Crystal record: SrLiSeF (P4/nmm)

SrLiSeF was modelled from SrCuSeF (P4/nmm) by replacing Cu by Li.

VASP relaxed the cell in PBEsol, with PBE PAW potentials (Li_sv, F, Se, Sr_sv), a 520 eV cutoff, Gaussian smearing of 0.02 eV. A copy was also relaxed with the hybrid HSE06 (VASP), the machine-learned potential PET-MAD-S 1.6 and r2SCAN (VASP).

Computing times, on virtual CPUs of a shared Intel Xeon server
Method | k-points | One run
PBEsol (VASP) | 7×7×3 | 84 s on 1 CPU
r2SCAN (VASP) | 7×7×3 | 4.2 min on 1 CPU
mTASK (VASP) | 7×7×3 | 3.7 min on 1 CPU
LC-ωPBE (VASP) | 4×4×2 | 2.2 min on 8 CPUs
HSE06 (VASP) | 4×4×2 | 1.8 min on 12 CPUs
PET-MAD-S 1.6 | n/a | under 1 s on 1 CPU
One run is the wall time to compute the 8-atom cell from scratch, at fixed geometry with those k-points, plus any analysis of its bands, orbitals and charges, which differs between methods. Semilocal runs correct the energies, forces and stresses of HSE06 (VASP) for a coarse k-mesh, and a single run's time leaves them out.

The HSE06 k-mesh is coarse, which can put its gap about 0.05 eV off.

The crystal is tetragonal (P4/nmm). Its primitive cell in fractional coordinates:
a, b, c = 4.071, 4.071, 8.982 Å; α, β, γ = 90°, 90°, 90°
F 0 0 0.5
F 0.5 0.5 0.5
Li 0 0 0
Li 0.5 0.5 0
Se 0.5 0 0.8293
Se 0 0.5 0.1707
Sr 0.5 0 0.345
Sr 0 0.5 0.655

Sr has 4 F at 2.47 Å.

At 0 K, PBEsol finds no imaginary vibration at the zone centre.

Property | PBEsol | HSE06 | PET-MAD-S 1.6 | r2SCAN
Band gap (eV) | 3.11 | 4.13 | n/a | 3.74
Formation energy (eV/atom) | −2.490 | −2.629 | −2.753 | −2.751
Volume per atom (Å³) | 18.61 | 19.12 | 19.16 | 19.05
Mean static permittivity | 10.5 | n/a | n/a | n/a
Bulk modulus (GPa) | 50 | n/a | 45 | n/a
Harmonic-mean electron mass (m_e) | 0.465 | 0.458 | n/a | 0.480
Mean electronic permittivity | 4.22 | n/a | n/a | n/a
Shear modulus (GPa) | 31 | n/a | 26 | n/a

In PBEsol the gap is direct; the valence edge is mainly Se p. LC-ωPBE typically makes a semiconductor's gap 4.5 eV too wide. The hybrid LC-ωPBE in the program VASP disagrees on the band gap, giving 8.92 eV. mTASK in the program VASP disagrees on the band gap, giving 5.46 eV.